Relaxed structures: CdZn2SSe2

In CdZn2SSe2, a fraction x of the Zn atoms was replaced by Mg. Every composition used one cell of 12 atoms with 4 of these sites, and the atoms and the lattice relaxed.

CdZn2SSe2 (Imm2), relaxed in HSE06 (our DFT code):
{"group": "Imm2", "cell": {"a": 4.067, "b": 12.154, "c": 5.786}, "sites": [["Cd", "2b", 0, 0.5, 0.9874], ["S", "2a", 0, 0, 0.2229], ["Se", "4d", 0, 0.3261, 0.2634], ["Zn", "4d", 0, 0.1634, 0.0064]]}

CdZn2SSe2 (Imm2), relaxed in r2SCAN+D4 (our DFT code):
{"group": "Imm2", "cell": {"a": 4.029, "b": 12.047, "c": 5.746}, "sites": [["Cd", "2a", 0, 0, 0.9879], ["S", "2b", 0, 0.5, 0.2205], ["Se", "4d", 0, 0.1746, 0.2645], ["Zn", "4d", 0, 0.3366, 0.0063]]}

CdZn2SSe2 (Imm2), relaxed in PBE0-1/3 (our DFT code):
{"group": "Imm2", "cell": {"a": 4.056, "b": 12.12, "c": 5.77}, "sites": [["Cd", "2b", 0, 0.5, 0.9874], ["S", "2a", 0, 0, 0.2231], ["Se", "4d", 0, 0.3262, 0.2633], ["Zn", "4d", 0, 0.1634, 0.0063]]}

CdZn2SSe2 (started in Imm2), relaxed in WC (SIESTA):
{"group": "Cm", "cell": {"a": 6.987, "b": 11.983, "c": 4.021, "beta": 125.13}, "sites": [["Cd", "2a", 0.4872, 0.5, 0.9863], ["S", "2a", 0.2237, 0.5, 0.223], ["Se", "4b", 0.2639, 0.175, 0.2643], ["Zn", "4b", 0.0057, 0.3382, 0.006]]}

Cd2MgZn3S2Se4 (P1), relaxed in PBEsol (our DFT code):
12
Lattice="2.029 6.0712 2.8844 -2.0304 6.066 -2.8724 -4.0603 0.0062 5.7573" pbc="T T T"
Mg 0.005 4.096 0.045
Zn -0.003 8.063 0.05
S -4.063 6.052 1.288
S 0.002 6.148 1.336
Se -0.063 10.029 1.488
Se 0.004 2.041 1.557
Cd -2.039 6.102 2.818
Zn -2.028 1.95 2.914
Zn -2.036 10.155 2.92
Se -1.969 3.949 4.339
Se -2.036 8.197 4.417
Cd -2.023 6.076 8.565

Cd2MgZn3S2Se4 (P1), relaxed in r2SCAN (our DFT code):
12
Lattice="2.0412 6.1043 2.9054 -2.0419 6.0991 -2.894 -4.0835 0.0056 5.7998" pbc="T T T"
Mg 0.004 4.112 0.044
Zn -0.004 8.108 0.051
S -4.086 6.087 1.29
S 0.002 6.17 1.331
Se -0.056 10.079 1.506
Se 0.004 2.062 1.567
Cd -2.048 6.135 2.838
Zn -2.038 1.968 2.936
Zn -2.047 10.208 2.94
Se -1.987 3.97 4.381
Se -2.047 8.245 4.452
Cd -2.036 6.108 8.63

Cd2MgZn3S2Se4 (P1), relaxed in r2SCAN+D4 (our DFT code):
12
Lattice="2.0335 6.0824 2.8956 -2.0343 6.077 -2.8837 -4.0683 0.0059 5.7797" pbc="T T T"
Mg 0.004 4.098 0.044
Zn -0.004 8.078 0.051
S -4.071 6.065 1.286
S 0.002 6.147 1.327
Se -0.055 10.043 1.502
Se 0.004 2.056 1.561
Cd -2.041 6.113 2.83
Zn -2.031 1.96 2.925
Zn -2.04 10.172 2.93
Se -1.98 3.955 4.366
Se -2.039 8.215 4.437
Cd -2.028 6.086 8.601

Cd2MgZn3S2Se4 (P1), relaxed in WC (SIESTA):
12
Lattice="2.0302 6.0688 2.8855 -2.0295 6.0594 -2.8662 -4.0611 0.0089 5.7527" pbc="T T T"
Mg 0.01 4.068 0.034
Zn 0.002 8.028 0.059
S -4.063 6.064 1.3
S 0.004 6.124 1.346
Se -0.075 10.005 1.488
Se 0.006 2.015 1.562
Cd -2.039 6.133 2.814
Zn -2.034 1.953 2.913
Zn -2.038 10.181 2.935
Se -1.954 3.967 4.321
Se -2.039 8.217 4.425
Cd -2.021 6.062 8.557

CdMgZnSSe2 (Cc), relaxed in PBEsol (our DFT code):
{"group": "Cc", "cell": {"a": 7.094, "b": 12.276, "c": 7.079, "beta": 109.15}, "sites": [["Cd", "4a", 0.2434, 0.253, 0.5061], ["Mg", "4a", 0.2538, 0.0899, 0.9975], ["S", "4a", 0.3663, 0.2578, 0.8844], ["Se", "4a", 0.371, 0.4248, 0.3623], ["Se", "4a", 0.3882, 0.0816, 0.379], ["Zn", "4a", 0.2522, 0.4144, 0.9956]]}

CdMgZnSSe2 (Cc), relaxed in r2SCAN+D4 (our DFT code):
{"group": "Cc", "cell": {"a": 7.115, "b": 12.284, "c": 7.103, "beta": 109.33}, "sites": [["Cd", "4a", 0.2436, 0.2529, 0.506], ["Mg", "4a", 0.2539, 0.0892, 0.9978], ["S", "4a", 0.365, 0.2566, 0.8856], ["Se", "4a", 0.3728, 0.4251, 0.3626], ["Se", "4a", 0.3876, 0.0808, 0.3774], ["Zn", "4a", 0.2522, 0.4144, 0.9956]]}

CdMgZnSSe2 (Cc), relaxed in PBE0-1/3 (our DFT code):
{"group": "Cc", "cell": {"a": 7.14, "b": 12.33, "c": 7.131, "beta": 109.33}, "sites": [["Cd", "4a", 0.2436, 0.2524, 0.5063], ["Mg", "4a", 0.2539, 0.0891, 0.9974], ["S", "4a", 0.3657, 0.256, 0.8848], ["Se", "4a", 0.3729, 0.4243, 0.3638], ["Se", "4a", 0.3866, 0.081, 0.3769], ["Zn", "4a", 0.2523, 0.4143, 0.9959]]}

CdMgZnSSe2 (Cc), relaxed in WC (SIESTA):
{"group": "Cc", "cell": {"a": 7.093, "b": 12.284, "c": 7.096, "beta": 109.33}, "sites": [["Cd", "4a", 0.2442, 0.2537, 0.5072], ["Mg", "4a", 0.2526, 0.0897, 0.998], ["S", "4a", 0.3677, 0.2575, 0.8838], ["Se", "4a", 0.3686, 0.4254, 0.3609], ["Se", "4a", 0.3883, 0.0825, 0.3803], ["Zn", "4a", 0.2536, 0.413, 0.9949]]}

Cd2Mg3ZnS2Se4 (P1), relaxed in PBEsol (our DFT code):
12
Lattice="2.0704 6.1909 2.9222 -2.0691 6.1847 -2.9103 -4.1402 0.0053 5.833" pbc="T T T"
Mg -0.003 4.156 0.042
Mg 0.005 8.184 0.047
S 0.002 6.172 1.402
S -4.141 6.267 1.369
Se 0.005 10.297 1.478
Se -0.068 2.087 1.55
Cd -2.073 6.187 2.854
Zn -2.075 2.002 2.958
Mg -2.065 10.393 2.961
Se -2.073 4.022 4.364
Se -2.001 8.282 4.451
Cd -2.066 6.234 8.675

Cd2Mg3ZnS2Se4 (P1), relaxed in r2SCAN (our DFT code):
12
Lattice="2.0796 6.2143 2.9407 -2.0788 6.2085 -2.9289 -4.1587 0.0053 5.8698" pbc="T T T"
Mg -0.005 4.171 0.041
Mg 0.004 8.222 0.048
S 0.002 6.198 1.392
S -4.16 6.28 1.362
Se 0.004 10.326 1.498
Se -0.06 2.107 1.562
Cd -2.081 6.211 2.873
Zn -2.083 2.014 2.976
Mg -2.074 10.424 2.977
Se -2.083 4.036 4.408
Se -2.019 8.324 4.484
Cd -2.076 6.255 8.733

Cd2Mg3ZnS2Se4 (P1), relaxed in r2SCAN+D4 (our DFT code):
12
Lattice="2.0723 6.1926 2.9305 -2.0714 6.1866 -2.9184 -4.144 0.0054 5.8491" pbc="T T T"
Mg -0.004 4.157 0.041
Mg 0.004 8.193 0.048
S 0.002 6.176 1.387
S -4.145 6.257 1.357
Se 0.004 10.288 1.494
Se -0.059 2.1 1.557
Cd -2.074 6.189 2.863
Zn -2.076 2.007 2.965
Mg -2.066 10.388 2.967
Se -2.075 4.021 4.393
Se -2.012 8.296 4.468
Cd -2.069 6.233 8.702

Cd2Mg3ZnS2Se4 (P1), relaxed in WC (SIESTA):
12
Lattice="2.0745 6.2108 2.9273 -2.0727 6.2016 -2.9092 -4.1463 0.008 5.8358" pbc="T T T"
Mg 0.003 4.162 0.046
Mg 0.008 8.206 0.044
S 0.002 6.189 1.416
S -4.149 6.296 1.386
Se 0.006 10.329 1.48
Se -0.073 2.082 1.552
Cd -2.078 6.216 2.854
Zn -2.077 2.003 2.971
Mg -2.075 10.433 2.968
Se -2.077 4.042 4.354
Se -1.993 8.307 4.455
Cd -2.07 6.254 8.68

CdMg2SSe2 (Imm2), relaxed in HSE06 (our DFT code):
{"group": "Imm2", "cell": {"a": 4.197, "b": 12.546, "c": 5.916}, "sites": [["Cd", "2b", 0, 0.5, 0.9874], ["Mg", "4d", 0, 0.1618, 0.0066], ["S", "2a", 0, 0, 0.2379], ["Se", "4d", 0, 0.3304, 0.2557]]}

CdMg2SSe2 (Imm2), relaxed in r2SCAN+D4 (our DFT code):
{"group": "Imm2", "cell": {"a": 4.178, "b": 12.488, "c": 5.888}, "sites": [["Cd", "2a", 0, 0, 0.9876], ["Mg", "4d", 0, 0.338, 0.0064], ["S", "2b", 0, 0.5, 0.2376], ["Se", "4d", 0, 0.1698, 0.2561]]}

CdMg2SSe2 (Imm2), relaxed in PBE0-1/3 (our DFT code):
{"group": "Imm2", "cell": {"a": 4.185, "b": 12.513, "c": 5.901}, "sites": [["Cd", "2b", 0, 0.5, 0.9873], ["Mg", "4d", 0, 0.1618, 0.0067], ["S", "2a", 0, 0, 0.2381], ["Se", "4d", 0, 0.3305, 0.2556]]}

CdMg2SSe2 (started in Imm2), relaxed in WC (SIESTA):
{"group": "Cm", "cell": {"a": 7.221, "b": 12.558, "c": 4.19, "beta": 125.46}, "sites": [["Cd", "2a", 0.0135, 0, 0.0133], ["Mg", "4b", 0.4931, 0.1614, 0.9932], ["S", "2a", 0.2567, 0, 0.7565], ["Se", "4b", 0.2468, 0.3316, 0.7469]]}
